Relaxed structures: SnGeSSe

Sheets with different numbers of (001) layers were taken from layered SnGeSSe, stacked as in the bulk. Indices refer to the conventional cell of the ordered crystal (P21/m). Each sheet stands free in vacuum, and its atoms and in-plane lattice relaxed.

SnGeSSe (P21/m), relaxed in r2SCAN+rVV10 (VASP):
{"group": "P2_1/m", "cell": {"a": 4.444, "b": 3.898, "c": 11.211, "beta": 90.66}, "sites": [["Ge", "2e", 0.1131, 0.25, 0.8691], ["S", "2e", 0.0139, 0.25, 0.6555], ["Se", "2e", 0.4942, 0.75, 0.8573], ["Sn", "2e", 0.3783, 0.25, 0.3803]]}

SnGeSSe (P21/m), relaxed in LDA (CP2K):
{"group": "P2_1/m", "cell": {"a": 4.2, "b": 3.905, "c": 10.963, "beta": 90.87}, "sites": [["Ge", "2e", 0.1059, 0.25, 0.8714], ["S", "2e", 0.0266, 0.25, 0.6527], ["Se", "2e", 0.4896, 0.25, 0.137], ["Sn", "2e", 0.389, 0.25, 0.3806]]}

A sheet of SnGeSSe (P21/m), 1 layer, relaxed in r2SCAN+rVV10 (VASP):
8
Lattice="3.8921 0 0 0 4.4585 0 0 0 21.3208" pbc="T T F"
Se 2.919 2.217 6.64
Ge 0.973 3.93 6.587
S 0.973 4.321 8.96
Sn 2.919 1.619 9.307
Sn 0.973 2.628 12.013
S 2.919 4.386 12.361
Ge 2.919 0.318 14.734
Se 0.973 2.031 14.681

A sheet of SnGeSSe (P21/m), 1 layer, relaxed in LDA (CP2K):
8
Lattice="3.9157 0 0 0 4.1764 0 0 0 21.3208" pbc="T T F"
Se 2.937 2.007 6.659
Ge 0.979 3.737 6.7
S 0.979 3.997 9.063
Sn 2.937 1.592 9.333
Sn 0.979 2.387 11.988
S 2.937 4.159 12.258
Ge 2.937 0.242 14.621
Se 0.979 1.972 14.662

A sheet of SnGeSSe (P21/m), 2 layers, relaxed in r2SCAN+rVV10 (VASP):
16
Lattice="3.895 0 0 0 4.448 0 0 0 32.6365" pbc="T T F"
Se 2.921 2.19 6.7
Ge 0.974 3.902 6.654
S 0.974 4.287 9.03
Sn 2.921 1.602 9.37
Sn 0.974 2.627 12.057
S 2.921 4.364 12.461
Se 0.974 2.027 14.722
Ge 2.921 0.328 14.856
Ge 0.974 3.699 17.781
Se 2.921 2.001 17.914
S 0.974 4.111 20.175
Sn 2.921 1.4 20.579
Sn 0.974 2.426 23.267
S 2.921 4.188 23.606
Se 0.974 1.838 25.937
Ge 2.921 0.125 25.982

A sheet of SnGeSSe (P21/m), 2 layers, relaxed in LDA (CP2K):
16
Lattice="3.9065 0 0 0 4.1919 0 0 0 32.6365" pbc="T T F"
Se 2.93 1.992 6.861
Ge 0.977 3.722 6.9
S 0.977 3.986 9.266
Sn 2.93 1.567 9.538
Sn 0.977 2.421 12.16
S 2.93 4.159 12.53
Se 0.977 1.966 14.83
Ge 2.93 0.263 14.929
Ge 0.977 3.532 17.708
Se 2.93 1.83 17.807
S 0.977 3.828 20.107
Sn 2.93 1.374 20.476
Sn 0.977 2.229 23.098
S 2.93 4.002 23.371
Ge 2.93 0.074 25.737
Se 0.977 1.803 25.775
